Relaxed structures: ZnI2O6

The amount of Si in ZnI2O6 was varied, by putting it in place of one I atom (site 1 of 2) in cells of 36 and 18 atoms. In each cell the atoms and the lattice relaxed.

ZnI2O6 (P21), relaxed in r2SCAN (VASP):
{"group": "P2_1", "cell": {"a": 5.497, "b": 5.119, "c": 9.423, "beta": 90.54}, "sites": [["I", "2a", 0.2633, 0.0133, 0.0671], ["I", "2a", 0.2696, 0.4954, 0.3999], ["O", "2a", 0.0115, 0.3451, 0.8759], ["O", "2a", 0.0941, 0.2948, 0.2763], ["O", "2a", 0.1506, 0.3669, 0.5653], ["O", "2a", 0.3385, 0.8006, 0.9193], ["O", "2a", 0.4473, 0.8111, 0.6034], ["O", "2a", 0.4697, 0.8587, 0.1946], ["Zn", "2a", 0.2302, 0.5771, 0.7452]]}

ZnI2O6 (P21), relaxed in PBEsol (VASP):
{"group": "P2_1", "cell": {"a": 5.469, "b": 5.015, "c": 9.344, "beta": 90.54}, "sites": [["I", "2a", 0.2638, 0.0197, 0.0678], ["I", "2a", 0.2694, 0.5034, 0.4007], ["O", "2a", 0.0169, 0.3403, 0.8809], ["O", "2a", 0.098, 0.2954, 0.271], ["O", "2a", 0.141, 0.3641, 0.5658], ["O", "2a", 0.3511, 0.7994, 0.9183], ["O", "2a", 0.4428, 0.8116, 0.5984], ["O", "2a", 0.465, 0.8529, 0.2001], ["Zn", "2a", 0.2306, 0.5762, 0.7458]]}

Si substituting for I (site 1 of 2) in ZnI2O6 (P21), 12.5% Si, spin-polarized, relaxed in r2SCAN (VASP):
36
Lattice="-5.4362 -5.2819 -0.0312 5.1604 -4.9801 0.0983 0.1747 5.066 9.3913" pbc="T T T"
I -3.756 -5.335 0.587
O 3.097 -3.598 0.667
I 1.294 -4.925 0.754
O -1.918 -3.62 0.862
O 0.114 -0.898 0.972
O -0.185 -5.836 1.315
O 2.427 -5.794 1.892
O -2.869 -5.93 2.03
O -4.827 -3.852 2.308
Zn 3.998 -4.575 2.351
Zn -1.261 -4.717 2.601
O 0.429 -3.495 2.729
I -4.05 -2.744 3.579
O 2.94 -3.341 3.709
O -2.468 -3.61 3.774
I 1.372 -2.445 3.901
O -0.823 -0.733 3.967
O -0.807 -5.891 4.226
O 0.614 1.815 5.086
O 0.818 -3.211 5.457
O -3.059 -1.25 5.508
I -1.604 -0.132 5.508
I -1.498 -5.232 5.798
O 2.415 -0.924 5.825
O -0.549 -0.92 6.719
Zn -4.16 -2.625 6.768
O 4.891 -0.954 7.054
Zn 0.982 -2.118 7.25
O -2.602 -3.596 7.388
O 2.694 -3.224 7.755
O 0.203 1.7 8.333
O -0.265 -2.937 8.534
Si -1.851 -2.95 8.656
O 1.842 -0.826 8.664
O -2.762 -1.491 8.768
I -1.336 2.548 8.852

Si substituting for I (site 1 of 2) in ZnI2O6 (P21), 12.5% Si, spin-polarized, relaxed in PBEsol (VASP):
36
Lattice="-5.4337 -5.1749 -0.0069 5.1377 -4.8588 0.1039 0.17 4.9256 9.2736" pbc="T T T"
I -3.798 -5.151 0.603
O 3.045 -3.512 0.694
I 1.254 -4.792 0.772
O -1.984 -3.555 0.868
O 0.055 -0.862 0.941
O -0.229 -5.756 1.28
O 2.379 -5.695 1.927
O -2.909 -5.841 2.031
Zn 3.978 -4.479 2.322
O -4.802 -3.774 2.279
Zn -1.284 -4.647 2.569
O 0.437 -3.424 2.635
I -4.024 -2.645 3.593
O 2.941 -3.284 3.709
O -2.433 -3.559 3.805
I 1.365 -2.347 3.853
O -0.775 -0.755 3.929
O -0.775 -5.814 4.174
O 0.614 1.757 5.059
O 0.758 -3.155 5.388
O -3.083 -1.217 5.433
I -1.588 -0.097 5.457
I -1.518 -5.095 5.734
O 2.374 -0.903 5.695
O -0.58 -0.906 6.713
Zn -4.14 -2.547 6.761
O 4.825 -0.949 7.026
Zn 0.957 -2.119 7.177
O -2.581 -3.6 7.288
O 2.707 -3.194 7.614
O 0.236 1.626 8.289
O -0.247 -2.966 8.475
Si -1.846 -2.92 8.58
O -2.799 -1.479 8.619
O 1.86 -0.867 8.561
I -1.341 2.507 8.745

Si substituting for I (site 1 of 2) in ZnI2O6 (P21), 25% Si, relaxed in r2SCAN (VASP):
18
Lattice="-0.4463 -5.2982 0.1795 -5.2816 -0.4989 0.0652 0.1555 0.317 -8.9152" pbc="T T T"
I -3.545 -0.112 -8.339
O -2.308 -3.652 -8.024
O -5.01 -1.009 -7.773
O -2.479 -0.685 -7.01
Zn -1.381 -4.609 -6.518
O -4.927 -3.875 -6.469
I -4.088 -2.694 -5.332
O -2.506 -3.624 -5.088
O -0.412 -0.425 -4.997
O -4.842 -3.357 -3.833
O -2.773 -1.066 -3.623
I -1.862 -5.213 -3.313
O -0.35 -0.621 -2.207
Zn -4.613 -2.816 -1.926
O -2.969 -4.034 -1.718
O -0.585 -3.129 -0.822
O -3.094 -1.835 -0.648
Si -2.129 -3.247 -0.506

Si substituting for I (site 1 of 2) in ZnI2O6 (P21), 25% Si, relaxed in PBEsol (VASP):
18
Lattice="-0.4246 -5.2159 0.2069 -5.2736 -0.4704 0.0704 0.1589 0.3585 -8.8777" pbc="T T T"
I -3.983 -5.189 -8.06
O -2.31 -3.537 -7.952
O -5.02 -0.935 -7.728
O -2.489 -0.628 -6.948
Zn -1.348 -4.499 -6.459
O -4.868 -3.757 -6.446
I -4.016 -2.54 -5.273
O -2.429 -3.526 -5.025
O -0.382 -0.442 -4.997
O -4.78 -3.279 -3.798
O -2.822 -1.044 -3.66
I -1.856 -5.111 -3.285
O -0.394 -0.63 -2.181
Zn -4.589 -2.737 -1.886
O -2.965 -3.987 -1.697
O -0.555 -3.113 -0.782
O -3.085 -1.772 -0.66
Si -2.122 -3.174 -0.489
